Relaxed structures: LiNbO3

In LiNbO3, every O atom was replaced by S or Se. Each began in the structure of LiNbO3, and the atoms and the lattice relaxed within its symmetry.

LiNbO3 (C2/m), relaxed in PBE (SIESTA):
{"group": "C2/m", "cell": {"a": 5.086, "b": 9.734, "c": 5.145, "beta": 101.43}, "sites": [["Li", "4h", 0, 0.337, 0.5], ["Nb", "4g", 0, 0.1561, 0], ["O", "4i", 0.1958, 0, 0.2019], ["O", "8j", 0.2435, 0.2085, 0.7651]]}

LiNbS3 (C2/m), unstable to distortion according to a learned potential, relaxed in PBE (SIESTA):
{"group": "C2/m", "cell": {"a": 6.168, "b": 10.815, "c": 6.369, "beta": 108.49}, "sites": [["Li", "4h", 0, 0.3367, 0.5], ["Nb", "4g", 0, 0.1656, 0], ["S", "4i", 0.2248, 0, 0.2336], ["S", "8j", 0.2487, 0.1768, 0.7654]]}

LiNbSe3 (C2/m), unstable to distortion according to a learned potential, relaxed in PBE (SIESTA):
{"group": "C2/m", "cell": {"a": 6.46, "b": 11.244, "c": 6.707, "beta": 108.97}, "sites": [["Li", "4h", 0, 0.3311, 0.5], ["Nb", "4g", 0, 0.1664, 0], ["Se", "4i", 0.2341, 0, 0.2365], ["Se", "8j", 0.249, 0.3301, 0.2354]]}
